Relaxed structures: Ta2Ti3C5

In Ta2Ti3C5, one C atom in 20 (next to 6 Ti) was replaced by N or Ge. All runs used one cell of 40 atoms, in which the atoms and the lattice relaxed.

Ta2Ti3C5 (R-3m), relaxed in r2SCAN (our DFT code):
{"group": "R-3m", "cell": {"a": 3.107, "c": 37.897}, "sites": [["C", "3b", 0, 0, 0.5], ["C", "6c", 0, 0, 0.0986], ["C", "6c", 0, 0, 0.3005], ["Ta", "6c", 0, 0, 0.2012], ["Ti", "3a", 0, 0, 0], ["Ti", "6c", 0, 0, 0.3981]]}

Ta2Ti3C5 (R-3m), relaxed in PBEsol (our DFT code):
{"group": "R-3m", "cell": {"a": 3.087, "c": 37.617}, "sites": [["C", "3b", 0, 0, 0.5], ["C", "6c", 0, 0, 0.0982], ["C", "6c", 0, 0, 0.3006], ["Ta", "6c", 0, 0, 0.2014], ["Ti", "3a", 0, 0, 0], ["Ti", "6c", 0, 0, 0.3981]]}

Ta2Ti3C5 (R-3m), relaxed in BEEF-vdW (VASP):
{"group": "R-3m", "cell": {"a": 3.115, "c": 37.975}, "sites": [["C", "3b", 0, 0, 0.5], ["C", "6c", 0, 0, 0.0984], ["C", "6c", 0, 0, 0.3006], ["Ta", "6c", 0, 0, 0.2013], ["Ti", "3a", 0, 0, 0], ["Ti", "6c", 0, 0, 0.3981]]}

Ta2Ti3C5 (R-3m), relaxed in HSE06 (our DFT code):
{"group": "R-3m", "cell": {"a": 3.093, "c": 37.738}, "sites": [["C", "3b", 0, 0, 0.5], ["C", "6c", 0, 0, 0.0983], ["C", "6c", 0, 0, 0.3006], ["Ta", "6c", 0, 0, 0.2012], ["Ti", "3a", 0, 0, 0], ["Ti", "6c", 0, 0, 0.3981]]}

N substituting for C (next to 6 Ti) in Ta2Ti3C5 (R-3m), 1 in 20, relaxed in r2SCAN (our DFT code):
{"group": "R3m", "cell": {"a": 6.206, "c": 37.867}, "sites": [["C", "3a", 0, 0, 0.0985], ["C", "3a", 0, 0, 0.5001], ["C", "3a", 0, 0, 0.6991], ["C", "3a", 0, 0, 0.9019], ["C", "9b", 0, 0.5, 0.5], ["C", "9b", 0.0007, 0.5003, 0.9016], ["C", "9b", 0.1667, 0.3335, 0.6338], ["C", "9b", 0.1668, 0.3335, 0.4319], ["C", "9b", 0.1671, 0.3343, 0.0326], ["N", "3a", 0, 0, 0.3005], ["Ta", "3a", 0, 0, 0.2014], ["Ta", "3a", 0, 0, 0.7987], ["Ta", "9b", 0.1667, 0.3334, 0.1321], ["Ta", "9b", 0.1668, 0.3337, 0.5346], ["Ti", "3a", 0, 0, 0], ["Ti", "3a", 0, 0, 0.3982], ["Ti", "3a", 0, 0, 0.6018], ["Ti", "9b", 0.0002, 0.5001, 0.3982], ["Ti", "9b", 0.001, 0.5005, 0.6017], ["Ti", "9b", 0.1667, 0.3334, 0.3334]]}

N substituting for C (next to 6 Ti) in Ta2Ti3C5 (R-3m), 1 in 20, relaxed in PBEsol (our DFT code):
{"group": "R3m", "cell": {"a": 6.167, "c": 37.595}, "sites": [["C", "3a", 0, 0, 0.0981], ["C", "3a", 0, 0, 0.5], ["C", "3a", 0, 0, 0.699], ["C", "3a", 0, 0, 0.9022], ["C", "9b", 0, 0.5, 0.5], ["C", "9b", 0.0006, 0.5003, 0.902], ["C", "9b", 0.1667, 0.3334, 0.634], ["C", "9b", 0.1667, 0.3335, 0.4315], ["C", "9b", 0.1671, 0.3341, 0.0325], ["N", "3a", 0, 0, 0.3006], ["Ta", "3a", 0, 0, 0.2015], ["Ta", "3a", 0, 0, 0.7986], ["Ta", "9b", 0.1667, 0.3334, 0.132], ["Ta", "9b", 0.1669, 0.3338, 0.5347], ["Ti", "3a", 0, 0, 0], ["Ti", "3a", 0, 0, 0.3981], ["Ti", "3a", 0, 0, 0.6019], ["Ti", "9b", 0.0004, 0.5002, 0.3981], ["Ti", "9b", 0.0004, 0.5002, 0], ["Ti", "9b", 0.0005, 0.5002, 0.6019]]}

N substituting for C (next to 6 Ti) in Ta2Ti3C5 (R-3m), 1 in 20, relaxed in BEEF-vdW (VASP):
{"group": "R3m", "cell": {"a": 6.223, "c": 37.953}, "sites": [["C", "3a", 0, 0, 0.0979], ["C", "3a", 0, 0, 0.301], ["C", "3a", 0, 0, 0.5], ["C", "3a", 0, 0, 0.9017], ["C", "9b", 0.0001, 0.5001, 0.6994], ["C", "9b", 0.0001, 0.5001, 0.9017], ["C", "9b", 0.0008, 0.5004, 0.3008], ["C", "9b", 0.1667, 0.3333, 0.8333], ["C", "9b", 0.167, 0.3339, 0.4315], ["N", "3a", 0, 0, 0.6994], ["Ta", "3a", 0, 0, 0.2014], ["Ta", "3a", 0, 0, 0.7986], ["Ta", "9b", 0, 0.5, 0.2013], ["Ta", "9b", 0.0003, 0.5002, 0.7987], ["Ti", "3a", 0, 0, 0.3982], ["Ti", "3a", 0, 0, 0.6018], ["Ti", "3a", 0, 0, 0], ["Ti", "9b", 0.0002, 0.5001, 0.9999], ["Ti", "9b", 0.1668, 0.3335, 0.9352], ["Ti", "9b", 0.1672, 0.3344, 0.7316]]}

N substituting for C (next to 6 Ti) in Ta2Ti3C5 (R-3m), 1 in 20, relaxed in HSE06 (our DFT code):
{"group": "R3m", "cell": {"a": 6.178, "c": 37.704}, "sites": [["C", "3a", 0, 0, 0], ["C", "3a", 0, 0, 0.199], ["C", "3a", 0, 0, 0.4022], ["C", "3a", 0, 0, 0.5982], ["C", "9b", 0.0007, 0.5003, 0.402], ["C", "9b", 0.1667, 0.3333, 0.3333], ["C", "9b", 0.1667, 0.3335, 0.1339], ["C", "9b", 0.1668, 0.3335, 0.9316], ["C", "9b", 0.1672, 0.3343, 0.5325], ["N", "3a", 0, 0, 0.8006], ["Ta", "3a", 0, 0, 0.2987], ["Ta", "3a", 0, 0, 0.7014], ["Ta", "9b", 0.1667, 0.3334, 0.6322], ["Ta", "9b", 0.1668, 0.3336, 0.0345], ["Ti", "3a", 0, 0, 0.1018], ["Ti", "3a", 0, 0, 0.5], ["Ti", "3a", 0, 0, 0.8981], ["Ti", "9b", 0, 0.5, 0.8982], ["Ti", "9b", 0.0011, 0.5006, 0.1017], ["Ti", "9b", 0.1668, 0.3335, 0.8334]]}

Ge substituting for C (next to 6 Ti) in Ta2Ti3C5 (R-3m), 1 in 20, relaxed in r2SCAN (our DFT code):
{"group": "R3m", "cell": {"a": 6.272, "c": 38.254}, "sites": [["C", "3a", 0, 0, 0.1006], ["C", "3a", 0, 0, 0.2986], ["C", "3a", 0, 0, 0.5007], ["C", "3a", 0, 0, 0.9009], ["C", "9b", 0.0004, 0.5002, 0.5004], ["C", "9b", 0.0011, 0.5005, 0.0998], ["C", "9b", 0.1669, 0.3338, 0.0329], ["C", "9b", 0.1669, 0.3338, 0.2341], ["C", "9b", 0.1676, 0.3352, 0.6329], ["Ge", "3a", 0, 0, 0.6992], ["Ta", "3a", 0, 0, 0.2011], ["Ta", "3a", 0, 0, 0.7997], ["Ta", "9b", 0.0002, 0.5001, 0.2013], ["Ta", "9b", 0.1684, 0.3369, 0.1332], ["Ti", "3a", 0, 0, 0.3982], ["Ti", "3a", 0, 0, 0.6013], ["Ti", "3a", 0, 0, 0.9997], ["Ti", "9b", 0.0052, 0.5026, 0.6004], ["Ti", "9b", 0.0219, 0.511, 0.9969], ["Ti", "9b", 0.1779, 0.3558, 0.7347]]}

Ge substituting for C (next to 6 Ti) in Ta2Ti3C5 (R-3m), 1 in 20, relaxed in PBEsol (our DFT code):
{"group": "R3m", "cell": {"a": 6.231, "c": 37.962}, "sites": [["C", "3a", 0, 0, 0.2015], ["C", "3a", 0, 0, 0.3996], ["C", "3a", 0, 0, 0.5988], ["C", "3a", 0, 0, 0.9993], ["C", "9b", 0.0004, 0.5002, 0.8006], ["C", "9b", 0.0004, 0.5002, 0.5988], ["C", "9b", 0.0014, 0.5007, 0.2003], ["C", "9b", 0.1669, 0.3339, 0.3329], ["C", "9b", 0.1671, 0.3342, 0.734], ["Ge", "3a", 0, 0, 0.8009], ["Ta", "3a", 0, 0, 0.2987], ["Ta", "3a", 0, 0, 0.7005], ["Ta", "9b", 0.0035, 0.5017, 0.7002], ["Ta", "9b", 0.1667, 0.3334, 0.6319], ["Ti", "3a", 0, 0, 0.1019], ["Ti", "3a", 0, 0, 0.5002], ["Ti", "3a", 0, 0, 0.8986], ["Ti", "9b", 0.0231, 0.5116, 0.0987], ["Ti", "9b", 0.1693, 0.3387, 0.2329], ["Ti", "9b", 0.1782, 0.3564, 0.8365]]}

Ge substituting for C (next to 6 Ti) in Ta2Ti3C5 (R-3m), 1 in 20, relaxed in BEEF-vdW (VASP):
{"group": "R3m", "cell": {"a": 6.289, "c": 38.337}, "sites": [["C", "3a", 0, 0, 0.2016], ["C", "3a", 0, 0, 0.3994], ["C", "3a", 0, 0, 0.5989], ["C", "3a", 0, 0, 0.9992], ["C", "9b", 0.0004, 0.5002, 0.8005], ["C", "9b", 0.0005, 0.5002, 0.5989], ["C", "9b", 0.0015, 0.5008, 0.2004], ["C", "9b", 0.1669, 0.3339, 0.3329], ["C", "9b", 0.1672, 0.3343, 0.7338], ["Ge", "3a", 0, 0, 0.8009], ["Ta", "3a", 0, 0, 0.2988], ["Ta", "3a", 0, 0, 0.7004], ["Ta", "9b", 0.0037, 0.5018, 0.7002], ["Ta", "9b", 0.1668, 0.3335, 0.6319], ["Ti", "3a", 0, 0, 0.1019], ["Ti", "3a", 0, 0, 0.5002], ["Ti", "3a", 0, 0, 0.8987], ["Ti", "9b", 0.0233, 0.5117, 0.0986], ["Ti", "9b", 0.1694, 0.3389, 0.2329], ["Ti", "9b", 0.1782, 0.3565, 0.8366]]}

Ge substituting for C (next to 6 Ti) in Ta2Ti3C5 (R-3m), 1 in 20, relaxed in HSE06 (our DFT code):
{"group": "R3m", "cell": {"a": 6.244, "c": 38.088}, "sites": [["C", "3a", 0, 0, 0.1003], ["C", "3a", 0, 0, 0.2987], ["C", "3a", 0, 0, 0.5007], ["C", "3a", 0, 0, 0.9012], ["C", "9b", 0.0003, 0.5002, 0.5004], ["C", "9b", 0.001, 0.5005, 0.0994], ["C", "9b", 0.167, 0.3339, 0.0328], ["C", "9b", 0.167, 0.3339, 0.2345], ["C", "9b", 0.1677, 0.3353, 0.6329], ["Ge", "3a", 0, 0, 0.6992], ["Ta", "3a", 0, 0, 0.201], ["Ta", "3a", 0, 0, 0.7998], ["Ta", "9b", 0.0002, 0.5001, 0.2013], ["Ta", "9b", 0.1684, 0.3368, 0.1332], ["Ti", "3a", 0, 0, 0.3982], ["Ti", "3a", 0, 0, 0.6012], ["Ti", "3a", 0, 0, 0.9997], ["Ti", "9b", 0.0052, 0.5026, 0.6005], ["Ti", "9b", 0.022, 0.511, 0.997], ["Ti", "9b", 0.1778, 0.3556, 0.7346]]}
